Relaxed structures: WCo3

A uniaxial stress strained WCo3 along [0001]. Positive strain is tensile. The atoms and the rest of the lattice relaxed, so that the only stress is the imposed one.

WCo3 (P63/mmc), -1% uniaxial strain along [0001], spin-polarized, relaxed in r2SCAN (our DFT code):
{"group": "P6_3/mmc", "cell": {"a": 5.062, "c": 4.068}, "sites": [["Co", "6h", 0.1625, 0.3251, 0.25], ["W", "2d", "1/3", "2/3", 0.75]]}

WCo3 (P63/mmc), -1% uniaxial strain along [0001], spin-polarized, relaxed in PBEsol (our DFT code):
{"group": "P6_3/mmc", "cell": {"a": 5.058, "c": 4.004}, "sites": [["Co", "6h", 0.1616, 0.3231, 0.25], ["W", "2d", "1/3", "2/3", 0.75]]}

WCo3 (P63/mmc), -1% uniaxial strain along [0001], spin-polarized, relaxed in BEEF-vdW (VASP):
{"group": "P6_3/mmc", "cell": {"a": 5.13, "c": 4.065}, "sites": [["Co", "6h", 0.162, 0.324, 0.25], ["W", "2d", "1/3", "2/3", 0.75]]}

WCo3 (P63/mmc), -1% uniaxial strain along [0001], spin-polarized, relaxed in r2SCAN+rVV10 (our DFT code):
{"group": "P6_3/mmc", "cell": {"a": 5.048, "c": 4.051}, "sites": [["Co", "6h", 0.1623, 0.3246, 0.25], ["W", "2d", "1/3", "2/3", 0.75]]}

WCo3 (P63/mmc), -1% uniaxial strain along [0001], spin-polarized, relaxed in HSE06 (our DFT code) (doubtful):
{"group": "P6_3/mmc", "cell": {"a": 5.049, "c": 4.156}, "sites": [["Co", "6h", 0.1636, 0.3272, 0.25], ["W", "2d", "1/3", "2/3", 0.75]]}

WCo3 (P63/mmc), -2% uniaxial strain along [0001], spin-polarized, relaxed in r2SCAN (our DFT code):
{"group": "P6_3/mmc", "cell": {"a": 5.071, "c": 4.027}, "sites": [["Co", "6h", 0.1622, 0.3244, 0.25], ["W", "2d", "1/3", "2/3", 0.75]]}

WCo3 (P63/mmc), -2% uniaxial strain along [0001], spin-polarized, relaxed in PBEsol (our DFT code):
{"group": "P6_3/mmc", "cell": {"a": 5.071, "c": 3.964}, "sites": [["Co", "6h", 0.1614, 0.3227, 0.25], ["W", "2d", "1/3", "2/3", 0.75]]}

WCo3 (P63/mmc), -2% uniaxial strain along [0001], spin-polarized, relaxed in BEEF-vdW (VASP) (doubtful):
{"group": "P6_3/mmc", "cell": {"a": 5.143, "c": 4.024}, "sites": [["Co", "6h", 0.1619, 0.3238, 0.25], ["W", "2d", "1/3", "2/3", 0.75]]}

WCo3 (P63/mmc), -2% uniaxial strain along [0001], spin-polarized, relaxed in r2SCAN+rVV10 (our DFT code):
{"group": "P6_3/mmc", "cell": {"a": 5.058, "c": 4.01}, "sites": [["Co", "6h", 0.162, 0.3241, 0.25], ["W", "2d", "1/3", "2/3", 0.75]]}

WCo3 (P63/mmc), -2% uniaxial strain along [0001], spin-polarized, relaxed in HSE06 (our DFT code) (doubtful):
{"group": "P6_3/mmc", "cell": {"a": 5.058, "c": 4.114}, "sites": [["Co", "6h", 0.1635, 0.327, 0.25], ["W", "2d", "1/3", "2/3", 0.75]]}

WCo3 (P63/mmc), -3% uniaxial strain along [0001], spin-polarized, relaxed in r2SCAN (our DFT code):
{"group": "P6_3/mmc", "cell": {"a": 5.082, "c": 3.986}, "sites": [["Co", "6h", 0.1619, 0.3239, 0.25], ["W", "2d", "1/3", "2/3", 0.75]]}

WCo3 (P63/mmc), -3% uniaxial strain along [0001], spin-polarized, relaxed in PBEsol (our DFT code):
{"group": "P6_3/mmc", "cell": {"a": 5.085, "c": 3.923}, "sites": [["Co", "6h", 0.1612, 0.3223, 0.25], ["W", "2d", "1/3", "2/3", 0.75]]}

WCo3 (P63/mmc), -3% uniaxial strain along [0001], spin-polarized, relaxed in BEEF-vdW (VASP):
{"group": "P6_3/mmc", "cell": {"a": 5.157, "c": 3.983}, "sites": [["Co", "6h", 0.1618, 0.3236, 0.25], ["W", "2d", "1/3", "2/3", 0.75]]}

WCo3 (P63/mmc), -3% uniaxial strain along [0001], spin-polarized, relaxed in r2SCAN+rVV10 (our DFT code):
{"group": "P6_3/mmc", "cell": {"a": 5.07, "c": 3.969}, "sites": [["Co", "6h", 0.1618, 0.3236, 0.25], ["W", "2d", "1/3", "2/3", 0.75]]}

WCo3 (P63/mmc), -3% uniaxial strain along [0001], spin-polarized, relaxed in HSE06 (our DFT code) (doubtful):
{"group": "P6_3/mmc", "cell": {"a": 5.066, "c": 4.073}, "sites": [["Co", "6h", 0.1635, 0.3269, 0.25], ["W", "2d", "1/3", "2/3", 0.75]]}

WCo3 (P63/mmc), -3% uniaxial strain along [0001], spin-polarized, relaxed in HSEsol (our DFT code) (doubtful):
{"group": "P6_3/mmc", "cell": {"a": 5.021, "c": 4.021}, "sites": [["Co", "6h", 0.1633, 0.3267, 0.25], ["W", "2d", "1/3", "2/3", 0.75]]}

WCo3 (P63/mmc), -3% uniaxial strain along [0001], other dimensions held, spin-polarized, relaxed in r2SCAN (our DFT code):
{"group": "P6_3/mmc", "cell": {"a": 5.053, "c": 3.986}, "sites": [["Co", "6h", 0.1618, 0.3237, 0.25], ["W", "2d", "1/3", "2/3", 0.75]]}

WCo3 (P63/mmc), -3% uniaxial strain along [0001], other dimensions held, spin-polarized, relaxed in PBEsol (our DFT code):
{"group": "P6_3/mmc", "cell": {"a": 5.046, "c": 3.923}, "sites": [["Co", "6h", 0.1611, 0.3222, 0.25], ["W", "2d", "1/3", "2/3", 0.75]]}

WCo3 (P63/mmc), -3% uniaxial strain along [0001], other dimensions held, spin-polarized, relaxed in BEEF-vdW (VASP):
{"group": "P6_3/mmc", "cell": {"a": 5.118, "c": 3.983}, "sites": [["Co", "6h", 0.1617, 0.3235, 0.25], ["W", "2d", "1/3", "2/3", 0.75]]}

WCo3 (P63/mmc), -3% uniaxial strain along [0001], other dimensions held, spin-polarized, relaxed in r2SCAN+rVV10 (our DFT code):
{"group": "P6_3/mmc", "cell": {"a": 5.039, "c": 3.969}, "sites": [["Co", "6h", 0.1617, 0.3235, 0.25], ["W", "2d", "1/3", "2/3", 0.75]]}

WCo3 (P63/mmc), -3% uniaxial strain along [0001], other dimensions held, spin-polarized, relaxed in HSE06 (our DFT code) (doubtful):
{"group": "P6_3/mmc", "cell": {"a": 5.04, "c": 4.073}, "sites": [["Co", "6h", 0.1635, 0.327, 0.25], ["W", "2d", "1/3", "2/3", 0.75]]}
